Crystal record: Cd4MgHgSe5Te (Cm)

This crystal was built from Cd4Zn2Se5Te (Cm; itself made from CdSe by substitution) by replacing 50% of the Zn by Mg in an ordered pattern, then replacing Zn by Hg.

How was it computed?
We optimised the atoms and lattice with plane-wave HSE06 in our DFT code, keeping the symmetry. For comparison we relaxed it with r2SCAN (our DFT code) and the machine-learned potential PET-OMat-S.

Computing times, on virtual CPUs of a shared AMD EPYC server
Method | k-points | One run
HSE06 (our DFT code) | 4×4×2 | 1.7 min on 4 CPUs
r2SCAN (our DFT code) | 6×6×3 | 2.3 min on 2 CPUs
r2SCAN+D3(BJ) (our DFT code) | 6×6×3 | 70 s on 2 CPUs
LMBJ (VASP) | 6×6×3 | not given
PET-OMat-S | n/a | under 1 s on 1 CPU
One run is the wall time to compute the 12-atom cell from scratch, at fixed geometry with those k-points, plus any analysis of its bands, orbitals and charges, which differs between methods. Semilocal runs correct the energies, forces and stresses of HSE06 (our DFT code) for a coarse k-mesh, and a single run's time leaves them out.

Spin-orbit coupling is left out of the properties listed below, though the crystal holds Hg and Te. The HSE06 k-mesh is coarse, which can put its gap about 0.05 eV off.

Where are the atoms?
The crystal is monoclinic (Cm). Its primitive cell in POSCAR format:
Cd4MgHgSe5Te
1.0
1.1395 -4.236 0
7.2415 4.2192 0.0223
-2.694 -0.7246 10.0376
Mg Hg Se Cd Te
1 1 5 4 1
Direct
0.3879 0.7759 0.2578
0.7756 0.5512 0.5582
0.8471 0.6941 0.8229
0.2363 0.4726 0.098
0.5149 0.0297 0.1508
0.179 0.358 0.488
0.5709 0.1418 0.769
0.7221 0.4442 0.9478
0.4437 0.8874 0.8878
0.1112 0.2224 0.2245
0.0597 0.1195 0.6205
0.9034 0.8067 0.4231

What is known of its stability?
At 0 K, HSE06 finds no imaginary vibration at the zone centre.

What does the calculation predict?
Property | HSE06 | r2SCAN | PET-OMat-S
Band gap (eV) | 1.28 | 0.87 | n/a
Formation energy (eV/atom) | −0.752 | −0.741 | −0.610
Volume per atom (Å³) | 29.70 | 29.62 | 30.65
Bulk modulus (GPa) | n/a | n/a | 42

In HSE06 the gap is direct. Local-orbital WC in the program GPAW disagrees on the band gap, giving 0.31 eV. AM05 in the program Quantum ESPRESSO disagrees on the band gap, giving 0.37 eV. The hybrid DD-r2SCANH+SOC in our DFT code has no result, as it needs a permittivity, and no sound one was reached.